Pb3CdS4 (I4/mmm)

Pb3CdS4 was modelled from Pb3CdS4 (P4/mmm) by rearranging the Cd and Pb atoms into a pattern of space group I4/mmm.

VASP relaxed the cell in r2SCAN, with PBE PAW potentials (S, Cd, Pb_d), a 450 eV cutoff, Gaussian smearing of 0.1 eV. A copy was also relaxed with PBEsol (VASP) and the machine-learned potential MACE-MPA-0.

Computing times, on virtual CPUs of a shared AMD EPYC server
Method | k-points | One run
r2SCAN (VASP) | 6×6×6 | 3.5 min on 8 CPUs
PBEsol (VASP) | 6×6×6 | 2.4 min on 6 CPUs
MS0 (VASP) | 6×6×6 | 3.8 min on 6 CPUs
HSE06 (VASP) | 6×6×6 | 2.2 h on 16 CPUs
MACE-MPA-0 | n/a | under 1 s on 1 CPU
One run is the wall time to compute the 16-atom cell from scratch, at fixed geometry with those k-points, plus any analysis of its bands, orbitals and charges, which differs between methods. HSE06 (VASP) takes its exact exchange from every second k-point along each axis.

A machine-learned potential finds that this structure, once disturbed, distorts and gains at least 15 meV per atom. The formation energy's elemental references include the S8 molecule. The density of states is a broadened average over interpolated bands, and can be 20% or more from the value at the Fermi level itself.

Property | Method and value
Formation energy (eV/atom) | r2SCAN gives −0.645, PBEsol gives −0.512, MACE-MPA-0 gives −0.500
Volume per atom (Å³) | r2SCAN gives 25.16, PBEsol gives 24.27, MACE-MPA-0 gives 25.73
Density of states within 0.4 eV of E_F (states/eV per atom) | r2SCAN gives 0.03, PBEsol gives 0.06

It has no band gap in r2SCAN, and the states at the Fermi level are mainly S p, Cd s and Pb s.

At 0 K, MACE-MPA-0 finds it unstable, with imaginary vibration at the zone centre (down to 68i cm⁻¹). In r2SCAN another ordering, of space group Imma, lies 20 meV/atom lower.

The crystal is tetragonal (I4/mmm). Its primitive cell in POSCAR format:
Pb3CdS4
1.0
-4.1601 4.1601 0
-4.1601 -4.1601 0
4.1601 0 11.6286
S Pb Cd
8 6 2
Direct
0 0.5 0
0.5 0 0
0.2367 0.7367 0.4734
0.7633 0.2633 0.5266
0.1241 0.1241 0.2482
0.6241 0.6241 0.2482
0.3759 0.3759 0.7518
0.8759 0.8759 0.7518
0.25 0.25 0.5
0.75 0.75 0.5
0 0 0
0.5 0.5 0
0.6256 0.1256 0.2512
0.3744 0.8744 0.7488
0.1223 0.6223 0.2447
0.8777 0.3777 0.7553